Relaxed structures: TiSe2

In TiSe2, one Ti atom in 9 was replaced by Co, Ge or As. All runs used one cell of 27 atoms, in which the atoms and the lattice relaxed.

Co substituting for Ti in TiSe2 (P-3m1), 1 in 9, relaxed in r2SCAN+rVV10:
{"group": "R-3m", "cell": {"a": 10.546, "c": 18.201}, "sites": [["Co", "3a", 0, 0, 0], ["Se", "18h", 0.1061, 0.2123, 0.9185], ["Se", "18h", 0.1103, 0.5551, 0.916], ["Se", "18h", 0.1111, 0.2222, 0.5828], ["Ti", "6c", 0, 0, 0.3317], ["Ti", "18f", 0, 0.3297, 0]]}

Co substituting for Ti in TiSe2 (P-3m1), 1 in 9, relaxed in rVV10:
{"group": "R-3m", "cell": {"a": 10.672, "c": 18.182}, "sites": [["Co", "3a", 0, 0, 0], ["Se", "18h", 0.1066, 0.2132, 0.9167], ["Se", "18h", 0.1105, 0.5553, 0.9146], ["Se", "18h", 0.111, 0.5555, 0.2479], ["Ti", "6c", 0, 0, 0.3319], ["Ti", "18f", 0, 0.3297, 0]]}

Ge substituting for Ti in TiSe2 (P-3m1), 1 in 9, relaxed in r2SCAN+rVV10:
{"group": "R-3m", "cell": {"a": 10.7, "c": 18.127}, "sites": [["Ge", "3a", 0, 0, 0], ["Se", "18h", 0.1075, 0.5537, 0.585], ["Se", "18h", 0.1104, 0.2208, 0.249], ["Se", "18h", 0.1107, 0.2214, 0.5829], ["Ti", "6c", 0, 0, 0.3345], ["Ti", "18f", 0, 0.3376, 0]]}

Ge substituting for Ti in TiSe2 (P-3m1), 1 in 9, relaxed in rVV10:
{"group": "R-3m", "cell": {"a": 10.857, "c": 18.01}, "sites": [["Ge", "3a", 0, 0, 0], ["Se", "18h", 0.1023, 0.5511, 0.5827], ["Se", "18h", 0.1102, 0.2204, 0.2472], ["Se", "18h", 0.1106, 0.2213, 0.5811], ["Ti", "6c", 0, 0, 0.3341], ["Ti", "18f", 0, 0.3376, 0]]}

As substituting for Ti in TiSe2 (P-3m1), 1 in 9, relaxed in r2SCAN+rVV10:
{"group": "R-3m", "cell": {"a": 10.743, "c": 17.942}, "sites": [["As", "3a", 0, 0, 0], ["Se", "18h", 0.1037, 0.5518, 0.5835], ["Se", "18h", 0.1103, 0.2207, 0.2491], ["Se", "18h", 0.1107, 0.2215, 0.5823], ["Ti", "6c", 0, 0, 0.3333], ["Ti", "18f", 0, 0.3354, 0]]}

As substituting for Ti in TiSe2 (P-3m1), 1 in 9, relaxed in rVV10:
{"group": "R-3m", "cell": {"a": 10.882, "c": 17.968}, "sites": [["As", "3a", 0, 0, 0], ["Se", "18h", 0.1012, 0.5506, 0.5816], ["Se", "18h", 0.1103, 0.2205, 0.2481], ["Se", "18h", 0.1109, 0.2217, 0.5811], ["Ti", "6c", 0, 0, 0.3334], ["Ti", "18f", 0, 0.3355, 0]]}
